Relaxed structures: WCu7

In WCu7, every Cu atom was replaced by Co, Ni, Pd or Ir. Each began in the structure of WCu7, and the atoms and the lattice relaxed within its symmetry.

WCu7 (Fm-3m), relaxed in optB88-vdW (SIESTA):
{"group": "Fm-3m", "cell": {"a": 7.377}, "sites": [["Cu", "4b", 0, 0, 0.5], ["Cu", "24d", 0, 0.25, 0.25], ["W", "4a", 0, 0, 0]]}

WPd7 (Fm-3m), relaxed in PBEsol (Quantum ESPRESSO):
{"group": "Fm-3m", "cell": {"a": 7.759}, "sites": [["Pd", "4b", 0, 0, 0.5], ["Pd", "24d", 0, 0.25, 0.25], ["W", "4a", 0, 0, 0]]}

WIr7 (Fm-3m), relaxed in PBEsol (Quantum ESPRESSO):
{"group": "Fm-3m", "cell": {"a": 7.683}, "sites": [["Ir", "4b", 0, 0, 0.5], ["Ir", "24d", 0, 0.25, 0.25], ["W", "4a", 0, 0, 0]]}

WIr7 (Fm-3m), relaxed in optB88-vdW (SIESTA):
{"group": "Fm-3m", "cell": {"a": 7.783}, "sites": [["Ir", "4b", 0, 0, 0.5], ["Ir", "24d", 0, 0.25, 0.25], ["W", "4a", 0, 0, 0]]}

WCo7 (Fm-3m), held on the lattice of WCu7, spin-polarized, relaxed in r2SCAN (VASP):
{"group": "Fm-3m", "cell": {"a": 7.323}, "sites": [["Co", "4b", 0, 0, 0.5], ["Co", "24d", 0, 0.25, 0.25], ["W", "4a", 0, 0, 0]]}

WCo7 (Fm-3m), held on the lattice of WCu7, spin-polarized, relaxed in PBEsol (Quantum ESPRESSO):
{"group": "Fm-3m", "cell": {"a": 7.274}, "sites": [["Co", "4b", 0, 0, 0.5], ["Co", "24d", 0, 0.25, 0.25], ["W", "4a", 0, 0, 0]]}
